Relaxed structures: In2Al

In In2Al, every In atom was replaced by Ga, Sn or Pb. Each began in the structure of In2Al, and the atoms and the lattice relaxed within its symmetry.

In2Al (I4/mmm), unstable to distortion according to a learned potential, relaxed in PBE (VASP):
{"group": "I4/mmm", "cell": {"a": 3.256, "c": 13.6}, "sites": [["Al", "2a", 0, 0, 0], ["In", "4e", 0, 0, 0.3455]]}

Ga2Al (I4/mmm), unstable to distortion according to a learned potential, relaxed in PBE (VASP):
{"group": "I4/mmm", "cell": {"a": 2.997, "c": 11.97}, "sites": [["Al", "2a", 0, 0, 0], ["Ga", "4e", 0, 0, 0.3373]]}

Sn2Al (I4/mmm), held on the lattice of In2Al, relaxed in PBE (VASP):
{"group": "I4/mmm", "cell": {"a": 3.256, "c": 13.6}, "sites": [["Al", "2a", 0, 0, 0], ["Sn", "4e", 0, 0, 0.348]]}
